Crystal record: Zr3IrZnNiAl3 (P-6)

This crystal was built from Zr3IrCoNiAl3 (P-6) by replacing Co by Zn.

How was it computed?
The geometry is from r2SCAN (our DFT code, 500 eV cutoff) under symmetry constraints. Values from PBEsol (our DFT code) follow a separate relaxation.

Computing times, on virtual CPUs of a shared AMD EPYC server
Method | k-points | One run
r2SCAN (our DFT code) | 5×5×10 | 39 s on 1 CPU
PBEsol (our DFT code) | 5×5×10 | 32 s on 1 CPU
TPSS (VASP) | 5×5×10 | not given
HSE06 (our DFT code) | 5×5×10 | 53 s on 6 CPUs
PBEsol+DMFT (w2dynamics) | 8×6×6 | not given
One run is the wall time to compute the 9-atom cell from scratch, at fixed geometry with those k-points, plus any analysis of its bands, orbitals and charges, which differs between methods. DMFT's k-points and times are for primitive cells, which can have fewer atoms, and one run covers its bands and all the iterations of its loop.

The properties listed below are for a state with no moment on Ni. The resistivity is only the part that phonons cause in a perfect, ordered crystal, by the Boltzmann equation with harmonic phonons and no thermal expansion. In tests, half of 74 compounds measured 1.1 to 2 times r2SCAN's value, or 1.2 to 2.1 times PBEsol's, in part from their defects. A quarter measured more, carbides often several times as much, and a few about a third less than was computed. Spin-orbit coupling is left out, and can matter with Ir: in tests with Ta, W, Re, Ir and Pt, leaving it out put the resistivity 4 to 36% low. The mean over directions is the inverse of the mean conductivity, and is near a polycrystal's value.

What does the calculation predict?
Method | Formation energy (eV/atom) | Volume per atom (Å³) | Resistivity from phonons at 300 K (mean over directions), in μΩ cm | Bulk modulus (GPa)
r2SCAN | −0.766 | 16.84 | 48.5 | n/a
PBEsol | −0.708 | 16.55 | 57.8 | 144

It has no band gap in r2SCAN. It has none in HSE06 either. Dynamical mean-field theory (PBEsol+DMFT in w2dynamics; U = 8.5 eV and J = 0.93 eV on Ni d) describes the paramagnet at 600 K. Such results depend on U and J. The paramagnet is a Fermi liquid. It has a mass enhancement of 1.0 and no large unscreened d moment.

What is known of its stability?
At 0 K, r2SCAN finds no imaginary vibration in a supercell of 144 atoms, though the machine-learned potential PET-OMat-S finds it unstable, with imaginary vibration in a supercell of 72 atoms (down to 35i cm⁻¹).

Where are the atoms?
data_Zr3IrZnNiAl3
_symmetry_space_group_name_H-M 'P-6'
_symmetry_Int_Tables_number 174
_cell_length_a 6.73
_cell_length_b 6.73
_cell_length_c 3.864
_cell_angle_alpha 90
_cell_angle_beta 90
_cell_angle_gamma 120
loop_
_atom_site_label
_atom_site_fract_x
_atom_site_fract_y
_atom_site_fract_z
Al1 0.0943 0.4301 0.5
Zn1 0 0 0.5
Ni1 0.3333 0.6667 0
Zr1 0.3396 0.2629 0
Ir1 0.6667 0.3333 0.5